Relaxed structures: Zr8LiPdAg2

Shear strain was applied to Zr8LiPdAg2 between [100] and [001]. The strain is the decrease of the right angle between them, in hundredths of a radian. Indices refer to the conventional cell of the ordered crystal (I4/mmm). On the tetragonal axes of the simpler crystal in which Li and Pd aren't told apart, [001] is of the type <001> and [100] is of the type <110>. Only the atoms relaxed in the strained cells.

Zr8LiPdAg2 (I4/mmm), relaxed in r2SCAN+D3(BJ)-ATM:
{"group": "I4/mmm", "cell": {"a": 4.582, "c": 23.507}, "sites": [["Ag", "4d", 0, 0.5, 0.25], ["Li", "2a", 0, 0, 0], ["Pd", "2b", 0, 0, 0.5], ["Zr", "4e", 0, 0, 0.166], ["Zr", "4e", 0, 0, 0.332], ["Zr", "8g", 0, 0.5, 0.0779]]}

Zr8LiPdAg2 (I4/mmm), relaxed in HSE12:
{"group": "I4/mmm", "cell": {"a": 4.588, "c": 23.813}, "sites": [["Ag", "4d", 0, 0.5, 0.25], ["Li", "2a", 0, 0, 0], ["Pd", "2b", 0, 0, 0.5], ["Zr", "4e", 0, 0, 0.1652], ["Zr", "4e", 0, 0, 0.3331], ["Zr", "8g", 0, 0.5, 0.0787]]}

Zr8LiPdAg2 (I4/mmm), +1.5% shear strain between [100] and [001], relaxed in r2SCAN:
{"group": "C2/m", "cell": {"a": 23.994, "b": 4.598, "c": 4.598, "beta": 100.19}, "sites": [["Ag", "4i", 0.25, 0.5, 0.2498], ["Li", "2a", 0, 0, 0], ["Pd", "2d", 0, 0.5, 0.5], ["Zr", "4i", 0.0781, 0.5, 0.0814], ["Zr", "4i", 0.0781, 0, 0.5806], ["Zr", "4i", 0.1659, 0, 0.1659], ["Zr", "4i", 0.168, 0.5, 0.668]]}

Zr8LiPdAg2 (I4/mmm), +1.5% shear strain between [100] and [001], relaxed in PBEsol:
{"group": "C2/m", "cell": {"a": 23.62, "b": 4.554, "c": 4.554, "beta": 100.26}, "sites": [["Ag", "4i", 0.25, 0.5, 0.2498], ["Li", "2a", 0, 0, 0], ["Pd", "2d", 0, 0.5, 0.5], ["Zr", "4i", 0.0776, 0.5, 0.08], ["Zr", "4i", 0.0777, 0, 0.5795], ["Zr", "4i", 0.166, 0, 0.1659], ["Zr", "4i", 0.1679, 0.5, 0.6678]]}

Zr8LiPdAg2 (I4/mmm), +1.5% shear strain between [100] and [001], relaxed in r2SCAN+D3(BJ)-ATM:
{"group": "C2/m", "cell": {"a": 23.884, "b": 4.582, "c": 4.582, "beta": 100.2}, "sites": [["Ag", "4i", 0.25, 0.5, 0.2498], ["Li", "2a", 0, 0, 0], ["Pd", "2d", 0, 0.5, 0.5], ["Zr", "4i", 0.0779, 0.5, 0.0811], ["Zr", "4i", 0.0779, 0, 0.5804], ["Zr", "4i", 0.166, 0, 0.1659], ["Zr", "4i", 0.1681, 0.5, 0.6681]]}

Zr8LiPdAg2 (I4/mmm), +1.5% shear strain between [100] and [001], relaxed in HSE06:
{"group": "C2/m", "cell": {"a": 24.171, "b": 4.586, "c": 4.586, "beta": 100.08}, "sites": [["Ag", "4i", 0.25, 0.5, 0.2499], ["Li", "2a", 0, 0, 0], ["Pd", "2d", 0, 0.5, 0.5], ["Zr", "4i", 0.0786, 0.5, 0.0826], ["Zr", "4i", 0.0786, 0, 0.5818], ["Zr", "4i", 0.1652, 0, 0.1652], ["Zr", "4i", 0.167, 0.5, 0.6672]]}

Zr8LiPdAg2 (I4/mmm), +1.5% shear strain between [100] and [001], relaxed in HSE12:
{"group": "C2/m", "cell": {"a": 24.195, "b": 4.586, "c": 4.586, "beta": 100.07}, "sites": [["Ag", "4i", 0.25, 0.5, 0.2499], ["Li", "2a", 0, 0, 0], ["Pd", "2d", 0, 0.5, 0.5], ["Zr", "4i", 0.0787, 0.5, 0.0831], ["Zr", "4i", 0.0787, 0, 0.5823], ["Zr", "4i", 0.1652, 0, 0.1653], ["Zr", "4i", 0.167, 0.5, 0.6673]]}

Zr8LiPdAg2 (I4/mmm), +3% shear strain between [100] and [001], relaxed in r2SCAN:
{"group": "C2/m", "cell": {"a": 23.928, "b": 4.598, "c": 4.598, "beta": 99.36}, "sites": [["Ag", "4i", 0.25, 0.5, 0.2495], ["Li", "2a", 0, 0, 0], ["Pd", "2d", 0, 0.5, 0.5], ["Zr", "4i", 0.0781, 0.5, 0.0846], ["Zr", "4i", 0.0781, 0, 0.583], ["Zr", "4i", 0.1659, 0, 0.1658], ["Zr", "4i", 0.1681, 0.5, 0.668]]}

Zr8LiPdAg2 (I4/mmm), +3% shear strain between [100] and [001], relaxed in PBEsol:
{"group": "C2/m", "cell": {"a": 23.554, "b": 4.554, "c": 4.554, "beta": 99.42}, "sites": [["Ag", "4i", 0.25, 0.5, 0.2495], ["Li", "2a", 0, 0, 0], ["Pd", "2d", 0, 0.5, 0.5], ["Zr", "4i", 0.0776, 0.5, 0.0824], ["Zr", "4i", 0.0777, 0, 0.5814], ["Zr", "4i", 0.166, 0, 0.1658], ["Zr", "4i", 0.1679, 0.5, 0.6678]]}

Zr8LiPdAg2 (I4/mmm), +3% shear strain between [100] and [001], relaxed in r2SCAN+D3(BJ)-ATM:
{"group": "C2/m", "cell": {"a": 23.818, "b": 4.582, "c": 4.583, "beta": 99.37}, "sites": [["Ag", "4i", 0.25, 0.5, 0.2495], ["Li", "2a", 0, 0, 0], ["Pd", "2d", 0, 0.5, 0.5], ["Zr", "4i", 0.0779, 0.5, 0.0842], ["Zr", "4i", 0.078, 0, 0.5828], ["Zr", "4i", 0.166, 0, 0.1659], ["Zr", "4i", 0.1681, 0.5, 0.6681]]}

Zr8LiPdAg2 (I4/mmm), +3% shear strain between [100] and [001], relaxed in HSE06:
{"group": "C2/m", "cell": {"a": 24.105, "b": 4.586, "c": 4.586, "beta": 99.24}, "sites": [["Ag", "4i", 0.25, 0.5, 0.2497], ["Li", "2a", 0, 0, 0], ["Pd", "2d", 0, 0.5, 0.5], ["Zr", "4i", 0.0786, 0.5, 0.0865], ["Zr", "4i", 0.0786, 0, 0.5849], ["Zr", "4i", 0.1652, 0, 0.1651], ["Zr", "4i", 0.1671, 0.5, 0.6673]]}

Zr8LiPdAg2 (I4/mmm), +3% shear strain between [100] and [001], relaxed in HSE12:
{"group": "C2/m", "cell": {"a": 24.13, "b": 4.586, "c": 4.587, "beta": 99.23}, "sites": [["Ag", "4i", 0.25, 0.5, 0.2498], ["Li", "2a", 0, 0, 0], ["Pd", "2d", 0, 0.5, 0.5], ["Zr", "4i", 0.0787, 0.5, 0.0874], ["Zr", "4i", 0.0788, 0, 0.5857], ["Zr", "4i", 0.1651, 0, 0.1655], ["Zr", "4i", 0.167, 0.5, 0.6677]]}

Zr8LiPdAg2 (I4/mmm), +4.5% shear strain between [100] and [001], relaxed in r2SCAN:
{"group": "C2/m", "cell": {"a": 23.863, "b": 4.598, "c": 4.599, "beta": 98.52}, "sites": [["Ag", "4i", 0.2499, 0.5, 0.2492], ["Li", "2a", 0, 0, 0], ["Pd", "2d", 0, 0.5, 0.5], ["Zr", "4i", 0.0781, 0.5, 0.0877], ["Zr", "4i", 0.0781, 0, 0.5854], ["Zr", "4i", 0.1659, 0, 0.1656], ["Zr", "4i", 0.1681, 0.5, 0.668]]}

Zr8LiPdAg2 (I4/mmm), +4.5% shear strain between [100] and [001], relaxed in PBEsol:
{"group": "C2/m", "cell": {"a": 23.49, "b": 4.554, "c": 4.555, "beta": 98.59}, "sites": [["Ag", "4i", 0.25, 0.5, 0.2492], ["Li", "2a", 0, 0, 0], ["Pd", "2d", 0, 0.5, 0.5], ["Zr", "4i", 0.0776, 0.5, 0.0847], ["Zr", "4i", 0.0777, 0, 0.5832], ["Zr", "4i", 0.166, 0, 0.1657], ["Zr", "4i", 0.168, 0.5, 0.6677]]}

Zr8LiPdAg2 (I4/mmm), +4.5% shear strain between [100] and [001], relaxed in r2SCAN+D3(BJ)-ATM:
{"group": "C2/m", "cell": {"a": 23.754, "b": 4.582, "c": 4.583, "beta": 98.54}, "sites": [["Ag", "4i", 0.2499, 0.5, 0.2492], ["Li", "2a", 0, 0, 0], ["Pd", "2d", 0, 0.5, 0.5], ["Zr", "4i", 0.0779, 0.5, 0.0872], ["Zr", "4i", 0.078, 0, 0.5852], ["Zr", "4i", 0.1659, 0, 0.1657], ["Zr", "4i", 0.1681, 0.5, 0.6681]]}

Zr8LiPdAg2 (I4/mmm), +4.5% shear strain between [100] and [001], relaxed in HSE06:
{"group": "C2/m", "cell": {"a": 24.041, "b": 4.586, "c": 4.587, "beta": 98.41}, "sites": [["Ag", "4i", 0.2499, 0.5, 0.2494], ["Li", "2a", 0, 0, 0], ["Pd", "2d", 0, 0.5, 0.5], ["Zr", "4i", 0.0786, 0.5, 0.0901], ["Zr", "4i", 0.0787, 0, 0.5877], ["Zr", "4i", 0.1652, 0, 0.165], ["Zr", "4i", 0.1671, 0.5, 0.6673]]}

Zr8LiPdAg2 (I4/mmm), +4.5% shear strain between [100] and [001], relaxed in HSE12:
{"group": "C2/m", "cell": {"a": 24.065, "b": 4.586, "c": 4.588, "beta": 98.4}, "sites": [["Ag", "4i", 0.2499, 0.5, 0.2496], ["Li", "2a", 0, 0, 0], ["Pd", "2d", 0, 0.5, 0.5], ["Zr", "4i", 0.0787, 0.5, 0.0913], ["Zr", "4i", 0.0788, 0, 0.5889], ["Zr", "4i", 0.1652, 0, 0.1656], ["Zr", "4i", 0.167, 0.5, 0.6679]]}
